Computed properties of BaPbGa4O8 (Pm)

BaPbGa4O8 was modelled from BaAl2O4 (Ama2) by replacing 50% of the Ba by Pb in an ordered pattern, then replacing Al by Ga.

Method
r2SCAN: meta-GGA DFT (VASP), gave the structure
HSE06: hybrid DFT (VASP), at the r2SCAN geometry
PBEsol: plane-wave DFT (VASP), relaxed for itself

Computing times, on virtual CPUs of a shared Intel Xeon server
Method | k-points | One run
r2SCAN (VASP) | 3×6×6 | 3.2 min on 6 CPUs
PBEsol (VASP) | 3×6×6 | 5.1 min on 2 CPUs
LAK (VASP) | 3×6×6 | 6.8 min on 4 CPUs
HSE06 (VASP) | 2×3×3 | 6.8 min on 16 CPUs
One run is the wall time to compute the 14-atom cell from scratch, at fixed geometry with those k-points, plus any analysis of its bands, orbitals and charges, which differs between methods.

Spin-orbit coupling is left out of the properties listed below, though the crystal holds Pb.

Structure
data_BaPbGa4O8
_symmetry_space_group_name_H-M 'Pm'
_symmetry_Int_Tables_number 6
_cell_length_a 5.285
_cell_length_b 8.763
_cell_length_c 5.38
_cell_angle_alpha 90
_cell_angle_beta 118.43
_cell_angle_gamma 90
loop_
_atom_site_label
_atom_site_fract_x
_atom_site_fract_y
_atom_site_fract_z
O1 0.6264 0.2838 0.9827
O2 0.4776 0 0.6916
O3 0.8338 0.5 0.4456
O4 0.9743 0.1882 0.627
O5 0.3376 0.2843 0.3484
Ga1 0.3399 0.1981 0.6592
Ga2 0.6814 0.3049 0.3444
Pb1 0.9618 0 0.9384
Ba1 0.9989 0.5 0.0011

Ba has 6 O at 2.66 to 2.91 Å; Ga has 4 O at 1.83 to 1.87 Å; Pb has 3 O at 2.25 to 2.37 Å.

Properties
Property | r2SCAN | HSE06 | PBEsol
Band gap (eV) | 3.86 | 4.75 | 3.27
Formation energy (eV/atom) | −2.167 | n/a | −2.020
Volume per atom (Å³) | 15.65 | n/a | 15.46
Harmonic-mean electron mass (m_e) | 0.486 | n/a | 0.475

In r2SCAN the gap is nearly direct; the valence edge is mainly O p; the conduction edge is mainly Ga s, O s and Pb p.

Stability
At 0 K, the machine-learned potential SevenNet-l3i5 finds no imaginary vibration in a supercell of 56 atoms.